Relaxed structures: Cs2PtSb2

In Cs2PtSb2, every Sb atom was replaced by As or Bi. Each began in the structure of Cs2PtSb2, and the atoms and the lattice relaxed within its symmetry.

Cs2PtSb2 (Cmcm), relaxed in r2SCAN (VASP):
{"group": "Cmcm", "cell": {"a": 7.65, "b": 15.051, "c": 6.992}, "sites": [["Cs", "4c", 0, 0.1978, 0.75], ["Cs", "4c", 0, 0.3975, 0.25], ["Pt", "4a", 0, 0, 0], ["Sb", "8g", 0.1835, 0.0965, 0.25]]}

Cs2PtSb2 (Cmcm), relaxed in PBEsol (VASP):
{"group": "Cmcm", "cell": {"a": 7.424, "b": 14.994, "c": 6.83}, "sites": [["Cs", "4c", 0, 0.1973, 0.75], ["Cs", "4c", 0, 0.3989, 0.25], ["Pt", "4a", 0, 0, 0], ["Sb", "8g", 0.1897, 0.0981, 0.25]]}

Cs2PtSb2 (Cmcm), relaxed in revTPSS (VASP):
{"group": "Cmcm", "cell": {"a": 7.544, "b": 15.324, "c": 6.805}, "sites": [["Cs", "4c", 0, 0.1972, 0.75], ["Cs", "4c", 0, 0.4012, 0.25], ["Pt", "4a", 0, 0, 0], ["Sb", "8g", 0.1862, 0.0973, 0.25]]}

Cs2PtAs2 (Cmcm), relaxed in r2SCAN (VASP):
{"group": "Cmcm", "cell": {"a": 7.048, "b": 15.011, "c": 6.53}, "sites": [["As", "8g", 0.1716, 0.0983, 0.25], ["Cs", "4c", 0, 0.2064, 0.75], ["Cs", "4c", 0, 0.4134, 0.25], ["Pt", "4a", 0, 0, 0]]}

Cs2PtAs2 (Cmcm), relaxed in PBEsol (VASP):
{"group": "Cmcm", "cell": {"a": 6.88, "b": 14.976, "c": 6.392}, "sites": [["As", "8g", 0.1768, 0.0997, 0.25], ["Cs", "4c", 0, 0.2057, 0.75], ["Cs", "4c", 0, 0.4151, 0.25], ["Pt", "4a", 0, 0, 0]]}

Cs2PtBi2 (Cmcm), relaxed in r2SCAN (VASP):
{"group": "Cmcm", "cell": {"a": 7.724, "b": 15.144, "c": 7.18}, "sites": [["Bi", "8g", 0.1924, 0.0975, 0.25], ["Cs", "4c", 0, 0.1919, 0.75], ["Cs", "4c", 0, 0.3923, 0.25], ["Pt", "4a", 0, 0, 0]]}

Cs2PtBi2 (Cmcm), relaxed in revTPSS (VASP):
{"group": "Cmcm", "cell": {"a": 7.613, "b": 15.376, "c": 6.994}, "sites": [["Bi", "8g", 0.1957, 0.0978, 0.25], ["Cs", "4c", 0, 0.1916, 0.75], ["Cs", "4c", 0, 0.3948, 0.25], ["Pt", "4a", 0, 0, 0]]}

Cs2PtBi2 (Cmcm), held on the lattice of Cs2PtSb2, relaxed in r2SCAN (VASP):
{"group": "Cmcm", "cell": {"a": 7.657, "b": 15.02, "c": 6.999}, "sites": [["Bi", "8g", 0.1942, 0.1004, 0.25], ["Cs", "4c", 0, 0.1937, 0.75], ["Cs", "4c", 0, 0.3919, 0.25], ["Pt", "4a", 0, 0, 0]]}

Cs2PtBi2 (Cmcm), held on the lattice of Cs2PtSb2, relaxed in PBEsol (VASP):
{"group": "Cmcm", "cell": {"a": 7.424, "b": 14.994, "c": 6.83}, "sites": [["Bi", "8g", 0.2011, 0.1015, 0.25], ["Cs", "4c", 0, 0.1929, 0.75], ["Cs", "4c", 0, 0.3927, 0.25], ["Pt", "4a", 0, 0, 0]]}
